Relaxed structures: Y2NiF8

One point defect at a time was put into Y2NiF8: F vacancy (next to 1 Ni and 1 Y); Xe interstitial. The perfect cell has 33 atoms. Its lattice was held, and the atoms relaxed.

Y2NiF8 (C2/m), spin-polarized, relaxed in PBEsol:
{"group": "C2/m", "cell": {"a": 9.383, "b": 7.027, "c": 4.528, "beta": 109.05}, "sites": [["F", "4i", 0.0798, 0.5, 0.7993], ["F", "4i", 0.1332, 0, 0.7597], ["F", "8j", 0.1462, 0.1919, 0.2651], ["Ni", "2a", 0, 0, 0], ["Y", "4i", 0.1758, 0.5, 0.3808]]}

Y2NiF8 (C2/m), spin-polarized, relaxed in r2SCAN:
{"group": "C2/m", "cell": {"a": 9.43, "b": 7.045, "c": 4.537, "beta": 108.99}, "sites": [["F", "4i", 0.0804, 0.5, 0.8], ["F", "4i", 0.1322, 0, 0.7573], ["F", "8j", 0.146, 0.1921, 0.2641], ["Ni", "2a", 0, 0, 0], ["Y", "4i", 0.1758, 0.5, 0.3805]]}

A neutral F vacancy (next to 1 Ni and 1 Y) in Y2NiF8 (C2/m), 33-atom cell, spin-polarized, relaxed in HSE06:
32
Lattice="0 7.0501 0 -6.188 -3.5251 4.3504 7.9572 0 4.3538" pbc="T T T"
Ni -0.026 0 0.023
F -1.052 3.525 0.907
F 0.848 1.296 1.358
F 0.848 5.754 1.358
Y 1.077 3.525 1.693
Y 2.175 0 2.744
Y -2.571 3.525 2.681
F -2.386 -1.37 3.126
F -2.386 1.37 3.126
F 2.258 2.162 3.21
F 2.258 4.888 3.21
F 4.85 3.525 3.282
F 4.286 0 3.446
F -4.542 3.525 3.434
F -0.456 3.525 3.513
Ni -1.279 0 4.216
Ni 3.25 3.525 4.354
F 2.198 0 5.143
F -3.23 0 5.293
F 6.298 0 5.348
F -2.549 3.525 5.327
F -0.347 -1.358 5.421
F -0.347 1.358 5.421
F 1.647 3.525 5.401
F 4.189 2.174 5.537
F 4.189 4.877 5.537
Y -0.365 3.525 5.992
Y 4.345 0 6.068
Y 0.655 0 6.986
F 0.788 -2.17 7.53
F 0.788 2.17 7.53
F 2.763 0 7.75

A neutral F vacancy (next to 1 Ni and 1 Y) in Y2NiF8 (C2/m), 33-atom cell, spin-polarized, relaxed in PBEsol:
32
Lattice="0 7.0273 0 -6.1637 -3.5136 4.2881 7.9103 0 4.2691" pbc="T T T"
F -1.057 3.514 0.863
F 0.841 1.294 1.367
F 0.841 5.733 1.367
Y 1.055 3.514 1.678
Y 2.22 0 2.647
Y -2.578 3.514 2.632
F 4.81 3.514 3.144
F -2.425 -1.363 3.151
F -2.425 1.363 3.151
F 2.214 2.133 3.174
F 2.214 4.895 3.174
F 4.3 0 3.387
F -4.536 3.514 3.369
F -0.452 3.514 3.455
Ni -1.431 0 4.24
Ni 7.872 0 4.284
Ni 3.249 3.514 4.258
F 2.176 0 5.033
F -0.332 -1.337 5.236
F -0.332 1.337 5.236
F -2.522 3.514 5.199
F -3.188 0 5.283
F 6.293 0 5.33
F 1.676 3.514 5.338
F 4.221 2.15 5.418
F 4.221 4.877 5.418
Y 4.313 0 5.939
Y -0.333 3.514 5.867
Y 0.649 0 6.865
F 0.707 -2.146 7.388
F 0.707 2.146 7.388
F 2.757 0 7.652

A neutral F vacancy (next to 1 Ni and 1 Y) in Y2NiF8 (C2/m), 33-atom cell, spin-polarized, relaxed in r2SCAN:
32
Lattice="0 7.0448 0 -6.19 -3.5224 4.292 7.9549 0 4.2884" pbc="T T T"
F -1.065 3.522 0.848
F 0.859 1.305 1.288
F 0.859 5.74 1.288
Y 1.11 3.522 1.62
Y 2.111 0 2.727
Y -2.564 3.522 2.66
F -2.373 -1.362 3.108
F -2.373 1.362 3.108
F 2.238 2.164 3.175
F 4.813 3.522 3.203
F 2.238 4.881 3.175
F -4.565 3.522 3.338
F 4.263 0 3.436
F -0.431 3.522 3.458
Ni -1.258 0 4.142
Ni 7.928 0 4.294
Ni 3.235 3.522 4.296
F 2.175 0 5.109
F -3.144 0 5.248
F -2.571 3.522 5.214
F -0.354 -1.352 5.327
F 6.324 0 5.302
F -0.354 1.352 5.327
F 4.203 2.17 5.441
F 1.649 3.522 5.362
F 4.203 4.874 5.441
Y -0.388 3.522 5.901
Y 4.346 0 5.96
Y 0.643 0 6.929
F 0.756 -2.169 7.443
F 0.756 2.169 7.443
F 2.788 0 7.705

A neutral Xe interstitial in Y2NiF8 (C2/m), 33-atom cell, spin-polarized, relaxed in HSE06:
34
Lattice="0 7.0501 0 -6.188 -3.5251 4.3504 7.9572 0 4.3538" pbc="T T T"
Ni -0.085 0.117 0.226
F -1.19 3.281 0.985
F -1.674 0.059 1.339
F 0.951 1.572 1.277
F 0.992 5.888 1.369
Y 0.62 3.612 2.143
F -0.941 5.074 2.613
Y 2.119 0.168 2.837
Y -2.756 3.634 2.757
F -2.613 1.508 3.036
F 2.178 2.359 3.32
F -3.084 -1.259 3.463
F 0.17 0.536 3.479
F 4.828 3.531 3.532
F -4.709 3.58 3.466
F 1.931 5.041 3.506
F 4.229 0.06 3.651
Ni -1.306 -0.523 3.794
F -0.642 3.129 3.868
Ni 3.128 3.682 4.498
F 2.111 0.049 5.282
F -0.473 -1.346 5.452
F -2.58 3.814 5.493
Xe -2.795 0.691 5.589
F 3.981 2.295 5.582
F 1.577 3.658 5.604
F 4.159 4.995 5.584
F -0.18 1.469 5.801
Y 4.172 0.147 6.066
Y -0.408 3.563 6.224
Y 0.644 0.07 7.198
F 0.654 -2.119 7.701
F 2.713 0.228 7.824
F 0.695 2.242 7.903

A neutral Xe interstitial in Y2NiF8 (C2/m), 33-atom cell, spin-polarized, relaxed in PBEsol:
34
Lattice="0 7.0273 0 -6.1637 -3.5136 4.2881 7.9103 0 4.2691" pbc="T T T"
Ni -0.091 0.116 0.229
F -1.21 3.233 0.963
F 0.96 1.558 1.23
F 1.015 5.86 1.299
F -1.66 0.106 1.354
Y 0.63 3.626 2.03
F -0.955 5.075 2.508
Y -2.743 3.632 2.736
Y 2.102 0.175 2.772
F -2.649 1.525 3.029
F 2.141 2.358 3.262
F -3.103 -1.26 3.443
F 0.156 0.514 3.416
F -4.723 3.594 3.384
F 1.912 5.037 3.434
F 4.81 3.479 3.488
F 4.201 0.072 3.583
Ni -1.325 -0.531 3.733
F -0.614 3.13 3.776
Ni 3.103 3.677 4.409
F 2.09 0.031 5.221
F -2.579 3.785 5.34
F -0.466 -1.347 5.366
Xe -2.721 0.676 5.529
F 3.925 2.281 5.483
F 1.569 3.677 5.516
F 4.148 4.99 5.465
F -0.135 1.46 5.684
Y 4.139 0.148 5.986
Y -0.414 3.54 6.108
Y 0.637 0.05 7.095
F 0.624 -2.129 7.591
F 2.683 0.231 7.805
F 0.653 2.226 7.808

A neutral Xe interstitial in Y2NiF8 (C2/m), 33-atom cell, spin-polarized, relaxed in r2SCAN:
34
Lattice="0 7.0448 0 -6.19 -3.5224 4.292 7.9549 0 4.2884" pbc="T T T"
Ni -0.098 0.116 0.225
F -1.225 3.225 0.969
F 0.974 1.56 1.215
F 1.004 5.882 1.312
F -1.655 0.081 1.4
Y 0.637 3.622 2.025
F -0.947 5.066 2.527
Y 2.125 0.17 2.778
Y -2.755 3.644 2.751
F -2.643 1.527 3.025
F 2.163 2.36 3.274
F -3.09 -1.242 3.442
F 0.179 0.559 3.406
F -4.746 3.6 3.384
F 4.829 3.466 3.507
F 1.897 5.045 3.467
F 4.232 0.065 3.593
Ni -1.3 -0.498 3.672
F -0.608 3.126 3.792
Ni 3.116 3.683 4.435
F 2.105 0.022 5.238
F -0.471 -1.339 5.342
F -2.591 3.822 5.332
F 3.937 2.279 5.511
F 4.173 5.001 5.485
Xe -2.733 0.706 5.552
F 1.592 3.679 5.56
F -0.112 1.464 5.695
Y 4.16 0.149 6.006
Y -0.411 3.556 6.106
Y 0.638 0.048 7.117
F 0.619 -2.139 7.615
F 2.698 0.227 7.843
F 0.651 2.224 7.843
